CrMnPGe (P3m1)

This crystal was derived from CrFePAs (P3m1; itself made from CrAs by substitution) by replacing Fe by Mn, then replacing As by Ge.

How was it computed?
VASP relaxed the cell in PBEsol, with PBE PAW potentials (P, Cr_pv, Mn_pv, Ge_d), a 500 eV cutoff, Gaussian smearing of 0.1 eV. That geometry also served for r2SCAN (VASP). A copy was also relaxed with the machine-learned potential PET-OMat-S.

Computing times, on virtual CPUs of a shared server
Method | k-points | One run
PBEsol (VASP) | 12×12×7 | 3.5 min on 1 CPU
r2SCAN (VASP) | 12×12×7 | 3.5 min on 2 CPUs
PET-OMat-S | n/a | under 1 s on 1 CPU
One run is the wall time to compute the 4-atom cell from scratch, at fixed geometry with those k-points, plus any analysis of its bands, orbitals and charges, which differs between methods.

The cell's proportions changed by 43% as it relaxed. The density of states is a broadened average over interpolated bands, and can be 20% or more from the value at the Fermi level itself. The formation energy's elemental references include antiferromagnetic fcc Mn and orthorhombic P. Bulk CrMnPGe was computed with parallel spins. At its relaxed geometry under PBEsol, the lower of two antiparallel starts ends about 20 meV per magnetic atom lower, so the moment, gap and stability given are not the ground state's.

Where are the atoms?
The crystal is trigonal (P3m1). Its primitive cell in extended XYZ format, in Å:
4
Lattice="2.9335 0 0 -1.4667 2.5405 0 0 0 6.6215" pbc="T T T"
P 1.467 0.847 4.988
Cr 0 0 3.475
Mn 0 0 6.458
Ge 0 1.694 1.634

What is known of its stability?
At 0 K, PET-OMat-S finds no imaginary vibration in a supercell of 16 atoms.

What does the calculation predict?
Formation energy (eV/atom): PBEsol gives −0.340, PET-OMat-S gives −0.284
Spin moment per atom (μB): PBEsol gives 0.36, r2SCAN gives 0.68
Volume per atom (Å³): PBEsol gives 12.34, PET-OMat-S gives 13.00
Bulk modulus (GPa): PET-OMat-S gives 114
Density of states at E_F (states/eV per atom): PBEsol gives 0.91, r2SCAN gives 0.54

It has no band gap in PBEsol, and the states at the Fermi level are mainly Mn d and Cr d.